Relaxed structures from a DFT study of Ca on Sn's site in SnO2 (P42/mnm)

They can include metastable forms and reference structures, such as a clean host or a free molecule. Learned potentials proposed many of the starting structures, and made any amorphous part.

A periodic cell (CaO48Sn23, charge -2), relaxed in DD-RSH-CAM:
72
Lattice="9.5187 0 0 0 9.5187 0 0 0 9.6027" pbc="T T T"
O 3.858 0.925 1.607
Sn 2.397 2.396 1.593
Sn 7.147 2.373 1.619
O 5.685 3.836 1.611
O 0.927 3.858 1.607
O 3.836 5.683 1.611
O 8.594 5.66 1.606
Sn 2.374 7.146 1.619
Sn 7.124 7.122 1.594
O 5.663 8.594 1.607
O 8.535 0.983 1.78
O 0.985 8.536 1.78
Sn 0.001 0 3.199
Sn 4.76 0 3.205
O 1.482 1.482 3.205
O 6.164 1.497 3.226
O 3.308 3.306 3.204
O 8.024 3.354 3.226
Sn 0.001 4.76 3.204
Sn 4.76 4.759 3.202
O 1.496 6.165 3.226
O 6.213 6.213 3.204
O 3.356 8.023 3.226
O 8.039 8.036 3.205
O 3.824 0.906 4.8
O 8.596 0.923 4.8
Sn 2.377 2.377 4.8
Sn 7.142 2.378 4.8
O 0.908 3.824 4.8
O 5.674 3.847 4.8
O 3.846 5.672 4.8
O 8.613 5.694 4.8
Sn 2.379 7.141 4.8
Sn 7.143 7.142 4.8
O 0.925 8.596 4.8
O 5.697 8.613 4.8
Sn 0.001 0 6.4
Sn 4.76 0 6.395
O 1.482 1.482 6.395
O 6.164 1.496 6.373
O 3.308 3.306 6.395
O 8.024 3.354 6.373
Sn 0.001 4.759 6.395
Sn 4.76 4.759 6.398
O 1.496 6.164 6.373
O 6.213 6.213 6.395
O 3.357 8.022 6.374
O 8.038 8.036 6.395
O 8.535 0.983 7.819
O 0.985 8.536 7.82
O 3.858 0.925 7.993
Sn 2.397 2.396 8.006
Sn 7.147 2.373 7.981
O 5.685 3.836 7.988
O 0.927 3.858 7.993
O 3.836 5.683 7.988
O 8.594 5.66 7.993
Sn 2.373 7.146 7.981
Sn 7.124 7.122 8.006
O 5.663 8.594 7.993
Ca 0.001 0 9.601
Sn 4.76 0 9.601
O 6.216 1.463 9.601
O 1.572 1.573 9.601
O 3.35 3.347 9.601
O 8.058 3.302 9.601
Sn 0.001 4.759 9.601
Sn 4.76 4.76 9.601
O 1.463 6.216 9.601
O 6.171 6.172 9.601
O 7.949 7.945 9.601
O 3.304 8.056 9.601

A periodic cell (CaO48Sn23, charge -1, net moment 1 μB), relaxed in DD-RSH-CAM:
72
Lattice="9.5187 0 0 0 9.5187 0 0 0 9.6027" pbc="T T T"
O 1.581 1.547 0.01
O 6.224 1.462 -0.001
O 8.058 3.295 -0.001
O 1.465 6.226 0.019
O 7.973 7.938 0.01
O 3.294 8.055 0.019
O 3.857 0.923 1.605
Sn 2.406 2.404 1.587
Sn 7.142 2.378 1.621
O 5.696 3.824 1.612
O 0.934 3.86 1.607
O 3.893 5.626 1.607
O 8.596 5.662 1.605
Sn 2.491 7.029 1.596
Sn 7.116 7.114 1.587
O 5.66 8.586 1.607
O 8.537 0.982 1.784
O 0.993 8.528 1.792
Sn 4.763 0.006 3.2
O 1.476 1.444 3.191
O 6.174 1.496 3.232
O 3.308 3.295 3.204
O 8.025 3.345 3.232
Sn 4.788 4.732 3.214
Sn 9.513 4.757 3.2
O 1.481 6.2 3.182
O 6.225 6.212 3.204
O 3.32 8.038 3.182
O 8.076 8.044 3.191
Sn 9.425 0.095 3.286
O 3.82 0.897 4.794
Sn 2.381 2.37 4.8
Sn 7.113 2.406 4.817
O 0.914 3.824 4.788
O 5.664 3.856 4.815
O 3.836 5.684 4.774
O 8.623 5.699 4.794
Sn 7.15 7.139 4.8
Sn 2.363 7.156 4.784
O 0.899 8.621 4.784
O 5.696 8.606 4.788
O 8.563 0.956 4.862
O 1.479 1.478 6.394
O 6.148 1.503 6.377
O 3.302 3.311 6.394
O 8.018 3.371 6.377
Sn 0.006 4.758 6.394
Sn 4.735 4.785 6.397
O 1.493 6.177 6.362
O 6.209 6.218 6.394
O 3.343 8.027 6.362
O 8.042 8.04 6.394
Sn 0.008 9.512 6.424
Sn 4.762 9.513 6.394
O 8.523 0.996 7.806
O 0.979 8.541 7.849
O 3.854 0.915 7.993
Sn 2.398 2.388 8.008
Sn 7.137 2.383 7.974
O 5.682 3.838 7.969
O 0.932 3.857 7.997
O 3.829 5.69 8.001
O 8.604 5.665 7.993
Sn 7.132 7.122 8.008
Sn 2.368 7.152 7.976
O 5.663 8.588 7.997
Sn 4.765 0.006 9.6
Ca 9.451 0.069 9.559
O 3.355 3.342 9.597
Sn 4.795 4.725 9.58
Sn 9.514 4.755 9.6
O 6.177 6.165 9.597

A periodic cell (CaO48Sn23, net moment 2 μB), relaxed in DD-RSH-CAM:
72
Lattice="9.5187 0 0 0 9.5187 0 0 0 9.6027" pbc="T T T"
O 6.237 1.46 0.018
O 8.06 3.282 0.018
O 3.857 0.921 1.605
Sn 2.411 2.398 1.587
Sn 7.025 2.494 1.603
O 0.931 3.854 1.602
O 5.627 3.893 1.626
O 3.818 5.701 1.603
O 8.598 5.662 1.605
Sn 2.374 7.145 1.625
Sn 7.121 7.109 1.587
O 5.666 8.589 1.602
O 8.516 1.003 1.814
O 0.977 8.543 1.75
O 1.446 1.468 3.189
O 6.184 1.486 3.182
O 3.291 3.31 3.207
O 8.034 3.335 3.181
Sn 0.011 4.762 3.202
Sn 4.713 4.806 3.216
O 1.489 6.189 3.241
O 6.21 6.229 3.207
O 3.332 8.03 3.241
O 8.052 8.073 3.189
Sn 4.758 9.508 3.202
Sn 0.105 9.414 3.266
O 8.587 0.933 4.72
O 3.821 0.904 4.795
Sn 2.373 2.372 4.8
Sn 7.127 2.392 4.77
O 0.905 3.82 4.805
O 5.675 3.845 4.766
O 3.845 5.674 4.833
O 8.615 5.699 4.795
Sn 2.393 7.127 4.83
Sn 7.148 7.146 4.8
O 5.7 8.615 4.805
O 0.934 8.586 4.88
Sn 9.415 0.104 6.334
Sn 4.763 0.011 6.398
O 1.469 1.445 6.411
O 6.189 1.489 6.358
O 3.311 3.29 6.393
O 8.032 3.33 6.358
Sn 4.807 4.713 6.383
Sn 9.509 4.757 6.398
O 1.486 6.184 6.418
O 6.23 6.209 6.393
O 3.336 8.033 6.418
O 8.075 8.05 6.411
O 8.543 0.976 7.849
O 1.004 8.516 7.786
O 3.855 0.929 7.997
Sn 2.399 2.41 8.013
Sn 7.146 2.373 7.975
O 5.703 3.817 7.997
O 0.923 3.857 7.995
O 3.893 5.626 7.974
O 8.59 5.665 7.997
Sn 2.495 7.025 7.996
Sn 7.11 7.12 8.013
O 5.663 8.597 7.995
Ca 0.001 0 9.601
Sn 4.76 0 9.601
O 1.557 1.556 9.601
O 3.35 3.348 9.601
Sn 0.001 4.759 9.601
Sn 4.76 4.759 9.601
O 1.461 6.236 9.581
O 6.171 6.171 9.601
O 7.964 7.962 9.601
O 3.284 8.059 9.581

A periodic cell (CaO48Sn23, charge +2, net moment 2 μB), relaxed in HSE06:
72
Lattice="9.5187 0 0 0 9.5187 0 0 0 9.6027" pbc="T T T"
Sn 4.76 -0.001 0.006
O 6.284 1.415 0.029
O 1.553 1.552 0.014
O 8.106 3.233 0.029
O 3.327 3.325 0.018
Sn 0.001 4.759 0.007
O 6.196 6.195 0.019
O 1.417 6.282 0.027
O 7.972 7.968 0.013
O 3.236 8.103 0.028
O 3.842 0.945 1.595
Sn 7.044 2.475 1.586
O 0.947 3.843 1.596
O 5.65 3.869 1.605
O 3.87 5.649 1.605
O 8.574 5.677 1.595
Sn 2.476 7.043 1.585
O 5.677 8.573 1.596
O 8.963 0.538 1.651
Sn 2.447 2.447 1.685
Sn 7.076 7.076 1.686
O 0.547 8.96 1.654
Sn 4.76 0 3.202
O 6.287 1.417 3.153
O 1.467 1.468 3.24
O 8.102 3.231 3.152
Sn 0.001 4.76 3.203
Sn 4.761 4.76 3.226
O 6.197 6.196 3.249
O 1.417 6.287 3.152
O 3.231 8.102 3.152
O 8.052 8.051 3.244
O 3.324 3.323 3.251
Sn 0.002 0.001 3.478
O 3.838 0.919 4.785
Sn 2.37 2.369 4.819
Sn 7.119 2.4 4.803
O 0.92 3.838 4.785
O 5.684 3.837 4.78
O 3.838 5.683 4.78
O 8.6 5.679 4.786
Sn 2.401 7.118 4.802
Sn 7.149 7.148 4.82
O 5.68 8.599 4.785
O 8.566 0.954 4.894
O 0.956 8.565 4.894
Sn 4.761 -0.001 6.392
O 1.489 1.488 6.434
O 6.13 1.514 6.372
O 3.334 3.332 6.362
O 8.006 3.388 6.373
Sn 0.001 4.758 6.392
Sn 4.761 4.759 6.382
O 1.517 6.126 6.372
O 6.188 6.186 6.363
O 3.392 8.002 6.372
O 8.032 8.03 6.434
Sn 0 9.518 6.439
O 8.5 1.017 7.782
O 1.022 8.496 7.777
O 3.834 0.928 8.029
Sn 7.122 2.397 7.961
Sn 2.475 2.472 7.951
O 0.93 3.831 8.03
O 5.68 3.84 8.004
O 3.843 5.677 8.004
O 8.591 5.684 8.029
Sn 7.049 7.046 7.952
Sn 2.4 7.119 7.96
O 5.688 8.59 8.03
Ca 0.009 9.516 9.302
Sn 4.762 4.76 9.583

A periodic cell (CaO48Sn23, net moment 2 μB), relaxed in DD-RSH-CAM:
72
Lattice="9.5187 0 0 0 9.5187 0 0 0 9.6027" pbc="T T T"
Ca 0.001 0 0.002
Sn 4.76 0 0.002
O 1.557 1.556 0.002
O 3.35 3.348 0.002
Sn 0.001 4.759 0.002
Sn 4.76 4.759 0.002
O 1.461 6.236 0.021
O 6.171 6.171 0.002
O 7.964 7.962 0.002
O 3.284 8.059 0.021
O 3.855 0.929 1.605
Sn 2.399 2.41 1.59
Sn 7.146 2.373 1.628
O 5.703 3.817 1.606
O 0.923 3.857 1.608
O 3.893 5.626 1.629
O 8.59 5.665 1.605
Sn 2.495 7.025 1.606
Sn 7.11 7.12 1.59
O 5.663 8.597 1.608
O 8.543 0.976 1.753
O 1.004 8.516 1.817
Sn 4.763 0.011 3.205
O 1.469 1.445 3.192
O 6.189 1.489 3.244
O 3.311 3.29 3.21
O 8.032 3.33 3.244
Sn 4.807 4.713 3.219
Sn 9.509 4.757 3.205
O 1.486 6.184 3.184
O 6.23 6.209 3.21
O 3.336 8.033 3.184
O 8.075 8.05 3.192
Sn 9.415 0.104 3.269
O 0.934 8.586 4.723
O 3.821 0.904 4.808
Sn 2.373 2.372 4.803
Sn 7.127 2.392 4.833
O 0.905 3.82 4.798
O 5.675 3.845 4.837
O 3.845 5.674 4.769
O 8.615 5.699 4.808
Sn 2.393 7.127 4.773
Sn 7.148 7.146 4.803
O 5.7 8.615 4.798
O 8.587 0.933 4.883
Sn 0.105 9.414 6.337
O 1.446 1.468 6.414
O 6.184 1.486 6.421
O 3.291 3.31 6.396
O 8.034 3.335 6.421
Sn 0.011 4.762 6.401
Sn 4.713 4.806 6.386
O 1.489 6.189 6.361
O 6.21 6.229 6.396
O 3.332 8.03 6.362
O 8.052 8.073 6.414
Sn 4.758 9.508 6.401
O 8.516 1.003 7.789
O 0.977 8.543 7.853
O 3.857 0.921 7.998
Sn 2.411 2.398 8.016
Sn 7.025 2.494 7.999
O 0.931 3.854 8.001
O 5.627 3.893 7.977
O 3.818 5.701 8
O 8.598 5.662 7.998
Sn 2.374 7.145 7.978
Sn 7.121 7.109 8.016
O 5.666 8.589 8.001
O 6.237 1.46 9.584
O 8.06 3.282 9.584
